Relaxed structures: IrRh2Ga3

Superlattices of IrRh2Ga3 and IrRh2Al3 were built with (100) interfaces. Each has n planes of Ga and then n of Al, and n was varied. Each stands free: its atoms and lattice relaxed, so the two kinds of layer share one in-plane lattice. The two pure crystals are given unstrained, in the same structure.

IrRh2Ga3 (P4/mmm), relaxed in PBEsol:
{"group": "P4/mmm", "cell": {"a": 3.001, "c": 9.015}, "sites": [["Ga", "1d", 0.5, 0.5, 0.5], ["Ga", "2h", 0.5, 0.5, 0.1697], ["Ir", "1a", 0, 0, 0], ["Rh", "2g", 0, 0, 0.3342]]}

IrRh2Ga3 (P4/mmm), relaxed in HSE06:
{"group": "P4/mmm", "cell": {"a": 3.004, "c": 9.03}, "sites": [["Ga", "1d", 0.5, 0.5, 0.5], ["Ga", "2h", 0.5, 0.5, 0.1697], ["Ir", "1a", 0, 0, 0], ["Rh", "2g", 0, 0, 0.3342]]}

IrRh2Ga3 (P4/mmm), relaxed in HSE12s:
{"group": "P4/mmm", "cell": {"a": 2.996, "c": 9.004}, "sites": [["Ga", "1d", 0.5, 0.5, 0.5], ["Ga", "2h", 0.5, 0.5, 0.1699], ["Ir", "1a", 0, 0, 0], ["Rh", "2g", 0, 0, 0.3342]]}

Ir2Rh4Al3Ga3 (Pmmm), 1 + 1 superlattice, relaxed in PBEsol:
{"group": "Pmmm", "cell": {"a": 2.991, "b": 5.97, "c": 8.971}, "sites": [["Al", "1h", 0.5, 0.5, 0.5], ["Al", "2t", 0.5, 0.5, 0.1689], ["Ga", "1d", 0.5, 0, 0.5], ["Ga", "2s", 0.5, 0, 0.1704], ["Ir", "2m", 0, 0.2511, 0], ["Rh", "4u", 0, 0.2511, 0.3341]]}

Ir2Rh4Al3Ga3 (Pmmm), 1 + 1 superlattice, relaxed in HSE06:
{"group": "Pmmm", "cell": {"a": 2.989, "b": 5.973, "c": 8.974}, "sites": [["Al", "1h", 0.5, 0.5, 0.5], ["Al", "2t", 0.5, 0.5, 0.1689], ["Ga", "1d", 0.5, 0, 0.5], ["Ga", "2s", 0.5, 0, 0.1702], ["Ir", "2m", 0, 0.2522, 0], ["Rh", "4u", 0, 0.2523, 0.3342]]}

Ir2Rh4Al3Ga3 (Pmmm), 1 + 1 superlattice, relaxed in HSE12s:
{"group": "Pmmm", "cell": {"a": 2.98, "b": 5.956, "c": 8.946}, "sites": [["Al", "1h", 0.5, 0.5, 0.5], ["Al", "2t", 0.5, 0.5, 0.1691], ["Ga", "1d", 0.5, 0, 0.5], ["Ga", "2s", 0.5, 0, 0.1704], ["Ir", "2m", 0, 0.2524, 0], ["Rh", "4u", 0, 0.2526, 0.3342]]}

Ir2Rh4Al3Ga3 (Pmmm), 2 + 2 superlattice, relaxed in r2SCAN:
{"group": "Pmmm", "cell": {"a": 2.995, "b": 8.992, "c": 11.985}, "sites": [["Al", "2t", 0.5, 0.5, 0.124], ["Al", "4v", 0.5, 0.1689, 0.1241], ["Ga", "2t", 0.5, 0.5, 0.3738], ["Ga", "4v", 0.5, 0.1699, 0.374], ["Ir", "1a", 0, 0, 0], ["Ir", "1c", 0, 0, 0.5], ["Ir", "2q", 0, 0, 0.2479], ["Rh", "2m", 0, 0.334, 0], ["Rh", "2n", 0, 0.3343, 0.5], ["Rh", "4u", 0, 0.3341, 0.2482]]}

Ir2Rh4Al3Ga3 (Pmmm), 2 + 2 superlattice, relaxed in PBEsol:
{"group": "Pmmm", "cell": {"a": 2.988, "b": 8.974, "c": 11.965}, "sites": [["Al", "2t", 0.5, 0.5, 0.124], ["Al", "4v", 0.5, 0.169, 0.1241], ["Ga", "2t", 0.5, 0.5, 0.3739], ["Ga", "4v", 0.5, 0.1699, 0.3741], ["Ir", "1a", 0, 0, 0], ["Ir", "1c", 0, 0, 0.5], ["Ir", "2q", 0, 0, 0.2479], ["Rh", "2m", 0, 0.3341, 0], ["Rh", "2n", 0, 0.3343, 0.5], ["Rh", "4u", 0, 0.3341, 0.2481]]}

Ir2Rh4Al3Ga3 (Pmmm), 2 + 2 superlattice, relaxed in HSE06:
{"group": "Pmmm", "cell": {"a": 2.987, "b": 8.975, "c": 11.959}, "sites": [["Al", "2t", 0.5, 0.5, 0.1238], ["Al", "4v", 0.5, 0.1691, 0.1238], ["Ga", "2t", 0.5, 0.5, 0.3737], ["Ga", "4v", 0.5, 0.17, 0.3738], ["Ir", "1a", 0, 0, 0], ["Ir", "1c", 0, 0, 0.5], ["Ir", "2q", 0, 0, 0.2475], ["Rh", "2m", 0, 0.3341, 0], ["Rh", "2n", 0, 0.3343, 0.5], ["Rh", "4u", 0, 0.3342, 0.2476]]}

Ir2Rh4Al3Ga3 (Pmmm), 2 + 2 superlattice, relaxed in HSE12s:
{"group": "Pmmm", "cell": {"a": 2.978, "b": 8.947, "c": 11.927}, "sites": [["Al", "2t", 0.5, 0.5, 0.1238], ["Al", "4v", 0.5, 0.1692, 0.1239], ["Ga", "2t", 0.5, 0.5, 0.3737], ["Ga", "4v", 0.5, 0.1702, 0.3739], ["Ir", "1a", 0, 0, 0], ["Ir", "1c", 0, 0, 0.5], ["Ir", "2q", 0, 0, 0.2474], ["Rh", "2m", 0, 0.3342, 0], ["Rh", "2n", 0, 0.3343, 0.5], ["Rh", "4u", 0, 0.3342, 0.2474]]}

IrRh2Al3 (P4/mmm), relaxed in PBEsol:
{"group": "P4/mmm", "cell": {"a": 2.977, "c": 8.94}, "sites": [["Al", "1d", 0.5, 0.5, 0.5], ["Al", "2h", 0.5, 0.5, 0.1692], ["Ir", "1a", 0, 0, 0], ["Rh", "2g", 0, 0, 0.3341]]}

IrRh2Al3 (P4/mmm), relaxed in HSE06:
{"group": "P4/mmm", "cell": {"a": 2.973, "c": 8.922}, "sites": [["Al", "1d", 0.5, 0.5, 0.5], ["Al", "2h", 0.5, 0.5, 0.1689], ["Ir", "1a", 0, 0, 0], ["Rh", "2g", 0, 0, 0.3343]]}

IrRh2Al3 (P4/mmm), relaxed in HSE12s:
{"group": "P4/mmm", "cell": {"a": 2.964, "c": 8.895}, "sites": [["Al", "1d", 0.5, 0.5, 0.5], ["Al", "2h", 0.5, 0.5, 0.1691], ["Ir", "1a", 0, 0, 0], ["Rh", "2g", 0, 0, 0.3343]]}
